Relaxed structures: CaMoO4

In CaMoO4, one Ca atom in 4 was replaced by K or Sn. All runs used one cell of 24 atoms, in which the atoms and the lattice relaxed.

CaMoO4 (I41/a), relaxed in HISS (our DFT code):
{"group": "I4_1/a", "origin": 2, "cell": {"a": 5.217, "c": 11.357}, "sites": [["Ca", "4b", 0, 0.25, 0.625], ["Mo", "4a", 0, 0.25, 0.125], ["O", "16f", 0.1476, 0.0099, 0.2089]]}

K substituting for Ca in CaMoO4 (I41/a), 1 in 4, spin-polarized, relaxed in r2SCAN (our DFT code):
24
Lattice="-2.6204 -2.6555 -5.7774 2.6204 2.6555 -5.7774 5.2873 -5.3575 0" pbc="T T T"
Ca 0.017 -0.018 -11.551
O 1.412 -0.712 -9.713
O 3.956 -4.571 -9.597
K 0.012 -2.667 -8.66
Mo 2.632 -0.012 -8.662
Mo 2.655 -5.346 -8.645
O 3.407 -1.338 -7.727
O 1.857 1.315 -7.727
O 3.391 -6.558 -7.589
O 1.92 -4.134 -7.589
O 4.473 -4.005 -6.795
O 0.855 -1.158 -6.689
Mo 5.248 -5.287 -5.796
Ca 2.627 -2.661 -5.774
Mo 5.304 -0.094 -5.796
O 3.984 -6.083 -4.825
O 1.327 -4.609 -4.825
O 4.11 -0.945 -4.828
O 1.154 0.922 -4.828
O 1.232 -1.967 -3.936
O 3.975 -3.465 -3.82
Ca 2.655 -5.346 -2.911
O 3.458 -4.031 -1.018
O 1.789 -1.521 -0.911

K substituting for Ca in CaMoO4 (I41/a), 1 in 4, spin-polarized, relaxed in PBEsol (our DFT code):
24
Lattice="-2.6203 -2.6481 -5.7267 2.6203 2.6481 -5.7267 5.2714 -5.3271 0" pbc="T T T"
O 1.407 -0.711 -9.637
O 3.946 -4.53 -9.531
Mo 2.643 -5.319 -8.583
K 0.008 -2.656 -8.58
Mo 2.628 -0.008 -8.583
O 3.404 -1.333 -7.648
O 1.852 1.318 -7.648
O 3.384 -6.524 -7.524
O 1.903 -4.115 -7.524
O 4.457 -3.978 -6.742
O 0.864 -1.142 -6.638
Mo 5.231 -5.248 -5.739
Ca 2.624 -2.651 -5.727
Mo 5.297 -0.094 -5.739
O 3.969 -6.061 -4.771
O 1.317 -4.578 -4.771
O 4.104 -0.953 -4.766
O 1.152 0.937 -4.766
O 1.228 -1.952 -3.91
O 3.961 -3.461 -3.804
Ca 2.643 -5.319 -2.882
O 3.45 -4.012 -1.015
O 1.771 -1.522 -0.911
Ca 0.012 -0.012 -0.001

K substituting for Ca in CaMoO4 (I41/a), 1 in 4, spin-polarized, relaxed in r2SCAN+rVV10 (our DFT code):
24
Lattice="-2.6032 -2.6422 -5.7343 2.6032 2.6422 -5.7343 5.2596 -5.3376 0" pbc="T T T"
Ca 0.016 -0.019 -11.464
O 1.406 -0.723 -9.641
O 3.94 -4.543 -9.536
Mo 2.643 -5.324 -8.587
K 0.013 -2.656 -8.595
Mo 2.616 -0.013 -8.587
O 3.404 -1.339 -7.658
O 1.829 1.312 -7.658
O 3.388 -6.529 -7.528
O 1.898 -4.119 -7.528
O 4.438 -3.988 -6.75
O 0.866 -1.152 -6.651
Mo 5.221 -5.27 -5.755
Mo 5.272 -0.094 -5.755
Ca 2.613 -2.65 -5.729
O 3.963 -6.073 -4.787
O 1.323 -4.575 -4.787
O 4.088 -0.949 -4.78
O 1.145 0.923 -4.78
O 1.224 -1.946 -3.907
O 3.949 -3.464 -3.802
Ca 2.643 -5.324 -2.892
O 3.452 -4.018 -1.015
O 1.763 -1.516 -0.917

K substituting for Ca in CaMoO4 (I41/a), 1 in 4, spin-polarized, relaxed in HISS (our DFT code):
24
Lattice="-2.5825 -2.6641 -5.7866 2.5825 2.6641 -5.7866 5.2562 -5.4197 0" pbc="T T T"
O 1.394 -0.702 -9.694
O 3.91 -4.668 -9.593
Mo 2.605 -0.023 -8.661
Mo 2.651 -5.397 -8.632
O 3.368 -1.333 -7.736
O 1.843 1.287 -7.736
O 3.363 -6.608 -7.567
O 1.939 -4.185 -7.567
O 4.382 -4.089 -6.843
O 0.788 -1.194 -6.678
Mo 5.187 -5.37 -5.836
Ca 2.594 -2.639 -5.763
Ca 2.617 2.593 -5.763
O 4.108 -0.94 -4.891
O 1.102 0.895 -4.891
O 3.962 -6.114 -4.845
O 1.34 -4.679 -4.845
O 1.234 -2.008 -3.907
O 3.975 -3.461 -3.806
Ca 2.651 -5.397 -2.922
K 2.605 -0.023 -2.918
O 3.503 -4.041 -1.056
O 1.84 -1.516 -0.891
Mo 2.698 -2.759 -0.05

K substituting for Ca in CaMoO4 (I41/a), 1 in 4, spin-polarized, relaxed in HSE06 (VASP):
24
Lattice="-2.6012 -2.6805 -5.8522 2.6012 2.6805 -5.8522 5.287 -5.4458 0" pbc="T T T"
O 1.396 -0.696 -9.811
O 3.94 -4.701 -9.686
Mo 2.622 -0.021 -8.77
Mo 2.665 -5.425 -8.719
O 3.378 -1.344 -7.836
O 1.866 1.302 -7.836
O 3.367 -6.654 -7.65
O 1.962 -4.195 -7.65
O 4.426 -4.096 -6.914
O 0.788 -1.206 -6.748
Mo 5.219 -5.392 -5.901
Ca 2.608 -2.65 -5.833
Ca 2.637 2.608 -5.833
O 4.123 -0.94 -4.954
O 1.122 0.897 -4.954
O 3.976 -6.13 -4.902
O 1.354 -4.719 -4.902
O 1.247 -2.027 -3.959
O 3.99 -3.468 -3.834
Ca 2.665 -5.425 -2.956
K 2.622 -0.021 -2.949
O 3.505 -4.072 -1.062
O 1.856 -1.517 -0.895
Mo 2.712 -2.777 -0.049

Sn substituting for Ca in CaMoO4 (I41/a), 1 in 4, relaxed in r2SCAN (our DFT code):
24
Lattice="-2.6307 -2.6321 -5.7355 2.6307 2.6321 -5.7355 5.2631 -5.266 0" pbc="T T T"
O 3.917 -4.479 -9.559
O 1.372 -0.762 -9.596
Mo 2.631 0 -8.597
O 3.406 -1.292 -7.651
O 1.856 1.292 -7.651
O 3.404 -6.515 -7.608
O 1.86 -4.016 -7.608
O 4.475 -3.974 -6.709
O 0.808 -1.239 -6.679
Mo 5.244 -5.244 -5.735
Ca 2.637 -2.639 -5.737
Mo 5.282 -0.023 -5.735
O 3.976 -6.034 -4.775
O 1.288 -4.497 -4.775
O 4.018 -0.831 -4.774
O 1.245 0.83 -4.774
O 1.259 -1.871 -3.861
O 3.978 -3.42 -3.823
Ca 2.632 -5.266 -2.87
Mo 5.263 -2.633 -2.876
Sn 2.631 0 -2.871
O 3.42 -3.925 -0.973
O 1.823 -1.394 -0.944
Ca 5.257 -5.26 -0.001

Sn substituting for Ca in CaMoO4 (I41/a), 1 in 4, relaxed in PBEsol (our DFT code):
24
Lattice="-2.62 -2.6205 -5.6945 2.62 2.6205 -5.6945 5.2413 -5.2422 0" pbc="T T T"
O 3.905 -4.45 -9.502
O 1.365 -0.767 -9.533
Sn 0 -2.621 -8.537
Mo 2.62 0 -8.53
O 3.401 -1.291 -7.585
O 1.839 1.291 -7.585
O 3.399 -6.488 -7.548
O 1.843 -3.996 -7.548
O 4.447 -3.953 -6.671
O 0.815 -1.236 -6.642
Mo 5.221 -5.22 -5.695
Ca 2.627 -2.628 -5.695
Mo 5.261 -0.023 -5.695
O 3.956 -6.015 -4.733
O 1.286 -4.469 -4.733
O 4.002 -0.837 -4.731
O 1.239 0.836 -4.731
O 3.957 -3.414 -3.807
O 1.256 -1.854 -3.839
Mo 5.241 -2.621 -2.861
Ca 2.621 -5.242 -2.849
O 3.415 -3.911 -0.976
O 1.806 -1.385 -0.947
Ca 5.235 -5.236 0

Sn substituting for Ca in CaMoO4 (I41/a), 1 in 4, relaxed in r2SCAN+rVV10 (our DFT code):
24
Lattice="-2.617 -2.6194 -5.6906 2.617 2.6194 -5.6906 5.2359 -5.2408 0" pbc="T T T"
O 3.9 -4.443 -9.494
O 1.365 -0.772 -9.526
Mo 2.617 -0.001 -8.525
O 3.401 -1.29 -7.582
O 1.834 1.289 -7.582
O 3.4 -6.482 -7.543
O 1.837 -3.999 -7.543
O 4.441 -3.952 -6.662
O 0.819 -1.231 -6.636
Mo 5.217 -5.219 -5.689
Ca 2.623 -2.628 -5.692
Mo 5.254 -0.023 -5.689
O 3.955 -6.019 -4.731
O 1.282 -4.462 -4.731
O 3.995 -0.838 -4.726
O 1.24 0.837 -4.726
O 3.954 -3.418 -3.803
O 1.253 -1.848 -3.835
Mo 5.235 -2.621 -2.859
Sn 2.617 -0.001 -2.852
Ca 2.618 -5.24 -2.847
O 3.413 -3.909 -0.971
O 1.799 -1.39 -0.945
Ca 5.231 -5.233 -0.002

Sn substituting for Ca in CaMoO4 (I41/a), 1 in 4, relaxed in HISS (our DFT code):
24
Lattice="-2.6138 -2.6388 -5.7398 2.6138 2.6388 -5.7398 5.2487 -5.2986 0" pbc="T T T"
O 3.895 -4.508 -9.563
O 1.369 -0.747 -9.597
Mo 2.619 -0.005 -8.608
O 3.36 -1.291 -7.679
O 1.878 1.281 -7.679
O 3.37 -6.513 -7.619
O 1.889 -4.074 -7.619
O 4.503 -3.996 -6.683
O 0.806 -1.176 -6.64
Ca 2.646 -7.906 -5.755
Ca 2.613 -2.681 -5.755
Mo 5.241 -5.254 -5.716
Mo 5.246 -0.055 -5.716
O 3.987 -6.047 -4.785
O 1.272 -4.539 -4.785
O 3.97 -0.833 -4.754
O 1.268 0.823 -4.754
O 1.256 -1.903 -3.857
O 3.978 -3.44 -3.823
Sn 2.619 -0.005 -3.023
Ca 2.63 -5.293 -2.876
Mo 5.243 -2.655 -2.884
O 3.37 -3.952 -0.943
O 1.819 -1.473 -0.901

Sn substituting for Ca in CaMoO4 (I41/a), 1 in 4, relaxed in HSE06 (VASP):
24
Lattice="-2.64 -2.6444 -5.7825 2.64 2.6444 -5.7825 5.2863 -5.295 0" pbc="T T T"
O 1.38 -0.742 -9.665
O 3.927 -4.527 -9.624
O 3.392 -6.544 -7.681
O 1.897 -4.043 -7.681
O 3.393 -1.291 -7.729
O 1.89 1.288 -7.729
O 4.521 -4.001 -6.75
O 0.788 -1.234 -6.715
Ca 2.644 -7.93 -5.786
Mo 5.27 -5.269 -5.778
Ca 2.646 -2.657 -5.786
Mo 5.299 -0.029 -5.778
O 4.003 -6.04 -4.824
O 1.286 -4.547 -4.824
O 4.032 -0.817 -4.823
O 1.251 0.814 -4.823
O 1.263 -1.906 -3.883
O 4.002 -3.416 -3.841
Ca 2.645 -5.293 -2.894
Mo 0.002 -2.646 -2.891
Mo 5.285 -2.649 -2.896
Sn 2.642 -0.002 -2.916
O 3.409 -3.942 -0.967
O 1.855 -1.414 -0.932
